Computed properties of Au2InAlS4 (I-4)

Au2InAlS4 was modelled from Cu2InAlS4 (I-4; itself made from CuInS2 by substitution) by replacing Cu by Au.

The geometry is from PBE (GPAW, 550 eV cutoff) under symmetry constraints. Single-point runs followed with LAK (VASP). Values from the machine-learned potential PET-OMAD-S follow a separate relaxation.

Computing times, on virtual CPUs of a shared server
Method | k-points | One run
PBE (GPAW) | 7×7×7 | 4.5 min on 2 CPUs
LAK (VASP) | 7×7×7 | not given
PET-OMAD-S | n/a | under 1 s on 1 CPU
One run is the wall time to compute the 8-atom cell from scratch, at fixed geometry with those k-points, plus any analysis of its bands, orbitals and charges, which differs between methods.

A machine-learned potential finds that this structure, once disturbed, distorts and gains at least 48 meV per atom. The formation energy's elemental references include the S8 molecule.

The crystal is tetragonal, I-4 (No. 82), with a = 5.762 Å, c = 11.148 Å. Its sites are Al 2b (0, 0, 1/2); S 8g (0.267, 0.271, 0.1172); Au 2d (1/2, 0, 1/4), 2a (0, 0, 0); In 2c (0, 1/2, 1/4). Al has 4 S at 2.29 Å; In has 4 S at 2.51 Å; Au has 4 S at 2.54 to 2.55 Å.

At 0 K, PET-OMAD-S finds it unstable, with imaginary vibration at the zone centre (down to 42i cm⁻¹).

Property | PBE | PET-OMAD-S | LAK
Band gap (eV) | 0.02 | n/a | 0.66
Formation energy (eV/atom) | −0.447 | −0.430 | n/a
Volume per atom (Å³) | 23.13 | 22.05 | n/a

The PBE gap is so narrow that the bands may be crossed or inverted.